Computed properties of Mn2Fe2PtNi5 (P4mm)

The starting structure is that of NiFe (P4/mmm), with 2/5 of the Fe replaced by Mn and 1/5 of the Fe replaced by Pt in one ordered arrangement.

Method
We optimised the atoms and lattice with plane-wave PBE, keeping the symmetry. For comparison we relaxed it with the machine-learned potential PET-OMat-S and r2SCAN+rVV10.

Computing times, on virtual CPUs of a shared Intel Xeon (Granite Rapids) server
Method | k-points | One run
PBE | 11×11×2 | 1.8 min on 6 CPUs
r2SCAN+rVV10 | 11×11×2 | 1.6 min on 6 CPUs
PET-OMat-S | n/a | under 1 s on 1 CPU
One run is the wall time to compute the 10-atom cell from scratch, at fixed geometry with those k-points, plus any analysis of its bands, orbitals and charges, which differs between methods.

The density of states is a broadened average over interpolated bands, and can be 20% or more from the value at the Fermi level itself. The formation energy's elemental references include antiferromagnetic fcc Mn. Bulk Mn2Fe2PtNi5 was computed with parallel spins. At its relaxed geometry under PBE, the lower of two antiparallel starts ends within 15 meV per magnetic atom, so the true order is left open.

Properties
Property | PBE | PET-OMat-S | r2SCAN+rVV10
Formation energy (eV/atom) | −0.027 | −0.045 | −0.144
Spin moment per atom (μB) | 1.59 | n/a | 1.75
Volume per atom (Å³) | 12.20 | 12.09 | 11.95
Bulk modulus (GPa) | n/a | 162 | n/a
Density of states at E_F (states/eV per atom) | 1.02 | n/a | 0.74

It has no band gap in PBE, and the states at the Fermi level are mainly Ni d and Fe d.

Stability
At 0 K, PET-OMat-S finds no imaginary vibration at the zone centre.

Structure
data_Mn2Fe2PtNi5
_symmetry_space_group_name_H-M 'P4mm'
_symmetry_Int_Tables_number 99
_cell_length_a 2.655
_cell_length_b 2.655
_cell_length_c 17.306
_cell_angle_alpha 90
_cell_angle_beta 90
_cell_angle_gamma 90
loop_
_atom_site_label
_atom_site_fract_x
_atom_site_fract_y
_atom_site_fract_z
Mn1 0 0 0.198
Mn2 0 0 0.8069
Fe1 0 0 0.0027
Fe2 0 0 0.3936
Ni1 0.5 0.5 0.0987
Ni2 0.5 0.5 0.2973
Ni3 0.5 0.5 0.4893
Ni4 0.5 0.5 0.708
Ni5 0.5 0.5 0.9067
Pt1 0 0 0.5988